Relaxed structures: CdHgS2

In CdHgS2, every Cd atom was replaced by Mg or Zn. Each began in the structure of CdHgS2, and the atoms and the lattice relaxed within its symmetry.

ZnHgS2 (P-4m2), held on the lattice of CdHgS2, relaxed in PBEsol (VASP):
{"group": "P-4m2", "cell": {"a": 4.151, "c": 5.841}, "sites": [["Hg", "1c", 0.5, 0.5, 0.5], ["S", "2g", 0, 0.5, 0.2219], ["Zn", "1a", 0, 0, 0]]}
